Relaxed structures: ZrSi

In ZrSi, a fraction x of the Si atoms was replaced by Ge. Every composition used one cell of 12 atoms with 6 of these sites, and the atoms and the lattice relaxed.

ZrSi (C2/c), relaxed in r2SCAN (VASP):
{"group": "C2/c", "cell": {"a": 3.769, "b": 9.94, "c": 3.762, "beta": 90.01}, "sites": [["Si", "4e", 0, 0.4221, 0.75], ["Zr", "4e", 0, 0.1452, 0.75]]}

ZrSi (C2/c), relaxed in PBEsol (VASP):
{"group": "C2/c", "cell": {"a": 3.732, "b": 9.879, "c": 3.746, "beta": 90.01}, "sites": [["Si", "4e", 0, 0.4214, 0.75], ["Zr", "4e", 0, 0.1452, 0.75]]}

Zr3Si2Ge (C2/c), relaxed in PBEsol (VASP):
{"group": "C2/c", "cell": {"a": 8.43, "b": 9.939, "c": 5.325, "beta": 108.76}, "sites": [["Ge", "4e", 0, 0.3323, 0.25], ["Si", "8f", 0.1689, 0.1691, 0.082], ["Zr", "4e", 0, 0.3927, 0.75], ["Zr", "8f", 0.1643, 0.1041, 0.5822]]}

Zr3SiGe2 (C2/c), relaxed in PBEsol (VASP):
{"group": "C2/c", "cell": {"a": 8.493, "b": 10.003, "c": 5.36, "beta": 108.93}, "sites": [["Ge", "8f", 0.1643, 0.3349, 0.0842], ["Si", "4e", 0, 0.1667, 0.25], ["Zr", "4e", 0, 0.1036, 0.75], ["Zr", "8f", 0.1695, 0.393, 0.5849]]}

Zr6SiGe5 (C2), relaxed in PBEsol (VASP):
{"group": "C2", "cell": {"a": 8.529, "b": 10.039, "c": 5.377, "beta": 109.09}, "sites": [["Ge", "2a", 0, 0.9964, 0], ["Ge", "4c", 0.1653, 0.1709, 0.832], ["Ge", "4c", 0.1658, 0.4985, 0.3357], ["Si", "2b", 0, 0.6668, 0.5], ["Zr", "2a", 0, 0.7257, 0], ["Zr", "2b", 0, 0.9358, 0.5], ["Zr", "4c", 0.1662, 0.4411, 0.8336], ["Zr", "4c", 0.17, 0.2272, 0.3347]]}

ZrGe (C2/c), relaxed in r2SCAN (VASP):
{"group": "C2/c", "cell": {"a": 3.825, "b": 10.145, "c": 3.867, "beta": 90.03}, "sites": [["Ge", "4e", 0, 0.4119, 0.75], ["Zr", "4e", 0, 0.1424, 0.75]]}

ZrGe (C2/c), relaxed in PBEsol (VASP):
{"group": "C2/c", "cell": {"a": 3.783, "b": 10.073, "c": 3.844, "beta": 90.04}, "sites": [["Ge", "4e", 0, 0.4125, 0.75], ["Zr", "4e", 0, 0.143, 0.75]]}
